Ti2GeSiO8 (C2/m)

This crystal was derived from Sn2GeSiO8 (C2/m; itself made from GeO2 by substitution) by replacing Sn by Ti.

r2SCAN: meta-GGA DFT (VASP), gave the structure
HSEsol: hybrid DFT (VASP), at the r2SCAN geometry
PBEsol: plane-wave DFT (VASP), relaxed for itself
SevenNet-0: machine-learned potential, relaxed for itself

Computing times, on virtual CPUs of a shared Intel Xeon server
Method | k-points | One run
r2SCAN (VASP) | 7×7×8 | not given
r2SCAN (GPAW) | 7×7×8 | 12 min on 8 CPUs
PBEsol (VASP) | 7×7×8 | not given
LAK (VASP) | 7×7×8 | not given
HSEsol (VASP) | 4×4×4 | not given
SevenNet-0 | n/a | under 1 s on 1 CPU
One run is the wall time to compute the 12-atom cell from scratch, at fixed geometry with those k-points, plus any analysis of its bands, orbitals and charges, which differs between methods.

The crystal is monoclinic (C2/m). Its primitive cell in extended XYZ format, in Å:
12
Lattice="4.4684 2.8504 0.014 4.4684 -2.8504 0.014 -0.0138 0 -4.482" pbc="T T T"
O 5.3 1.499 -1.394
O 5.761 0 -3.588
O 3.623 1.499 -3.06
O 3.162 0 -0.866
O 5.3 -1.499 -1.394
O 1.307 0 -3.526
O 3.623 -1.499 -3.06
O 7.616 0 -0.928
Si -0.007 0 -2.241
Ge 4.461 0 -2.227
Ti 2.234 1.425 0.007
Ti 2.234 -1.425 0.007

Ti has 6 O at 1.91 to 1.99 Å; Si has 6 O at 1.80 to 1.84 Å; Ge has 6 O at 1.88 to 1.91 Å.

At 0 K, SevenNet-0 finds no imaginary vibration at the zone centre.

Property | Method and value
Band gap (eV) | r2SCAN gives 1.59, HSEsol gives 2.64, PBEsol gives 1.13
Formation energy (eV/atom) | r2SCAN gives −2.838, PBEsol gives −2.696
Volume per atom (Å³) | r2SCAN gives 9.51, PBEsol gives 9.51, SevenNet-0 gives 9.78
Bulk modulus (GPa) | SevenNet-0 gives 211
Harmonic-mean electron mass (m_e) | r2SCAN gives 0.737, PBEsol gives 0.657
Harmonic-mean hole mass (m_e) | r2SCAN gives 1.74, PBEsol gives 1.76

In r2SCAN the gap is direct; the valence edge is mainly O p; the conduction edge is mainly Ti d.